Relaxed structures: Ba3RhNbO7

Biaxial strain was applied to Ba3RhNbO7 in the (100) plane. Positive strain is tensile. The atoms and the rest of the lattice relaxed, so that the only stress is the imposed one.

Ba3RhNbO7 (I4mm), -1.2% biaxial strain in the (100) plane, relaxed in PBEsol (VASP):
{"group": "Imm2", "cell": {"a": 4.016, "b": 4.099, "c": 21.057}, "sites": [["Ba", "2a", 0, 0, 0.3118], ["Ba", "2a", 0, 0, 0.5082], ["Ba", "2a", 0, 0, 0.679], ["Nb", "2a", 0, 0, 0.9068], ["O", "2a", 0, 0, 0.1935], ["O", "2a", 0, 0, 0.8122], ["O", "2a", 0, 0, 0.9978], ["O", "2b", 0, 0.5, 0.0918], ["O", "2b", 0, 0.5, 0.4043], ["O", "2b", 0, 0.5, 0.5911], ["O", "2b", 0, 0.5, 0.9044], ["Rh", "2a", 0, 0, 0.099]]}

Ba3RhNbO7 (I4mm), +1.2% biaxial strain in the (100) plane, relaxed in PBEsol (VASP):
{"group": "Imm2", "cell": {"a": 4.034, "b": 4.113, "c": 21.569}, "sites": [["Ba", "2a", 0, 0, 0.3223], ["Ba", "2a", 0, 0, 0.4913], ["Ba", "2a", 0, 0, 0.6879], ["Nb", "2a", 0, 0, 0.0928], ["O", "2a", 0, 0, 0.0035], ["O", "2a", 0, 0, 0.1858], ["O", "2a", 0, 0, 0.8069], ["O", "2b", 0, 0.5, 0.0955], ["O", "2b", 0, 0.5, 0.4097], ["O", "2b", 0, 0.5, 0.5956], ["O", "2b", 0, 0.5, 0.9086], ["Rh", "2a", 0, 0, 0.8999]]}

Ba3RhNbO7 (I4mm), +2.4% biaxial strain in the (100) plane, relaxed in PBEsol (VASP):
{"group": "Imm2", "cell": {"a": 4.008, "b": 4.162, "c": 21.825}, "sites": [["Ba", "2a", 0, 0, 0.3229], ["Ba", "2a", 0, 0, 0.4909], ["Ba", "2a", 0, 0, 0.6878], ["Nb", "2a", 0, 0, 0.0928], ["O", "2a", 0, 0, 0.0045], ["O", "2a", 0, 0, 0.185], ["O", "2a", 0, 0, 0.8072], ["O", "2b", 0, 0.5, 0.0956], ["O", "2b", 0, 0.5, 0.4102], ["O", "2b", 0, 0.5, 0.5958], ["O", "2b", 0, 0.5, 0.9079], ["Rh", "2a", 0, 0, 0.8995]]}

Ba3RhNbO7 (I4mm), +2.4% biaxial strain in the (100) plane, other dimensions held, relaxed in PBEsol (VASP):
{"group": "Imm2", "cell": {"a": 4.064, "b": 4.162, "c": 21.825}, "sites": [["Ba", "2a", 0, 0, 0.3235], ["Ba", "2a", 0, 0, 0.4909], ["Ba", "2a", 0, 0, 0.6874], ["Nb", "2a", 0, 0, 0.0927], ["O", "2a", 0, 0, 0.0044], ["O", "2a", 0, 0, 0.1845], ["O", "2a", 0, 0, 0.8075], ["O", "2b", 0, 0.5, 0.0955], ["O", "2b", 0, 0.5, 0.4099], ["O", "2b", 0, 0.5, 0.5955], ["O", "2b", 0, 0.5, 0.9086], ["Rh", "2a", 0, 0, 0.8997]]}
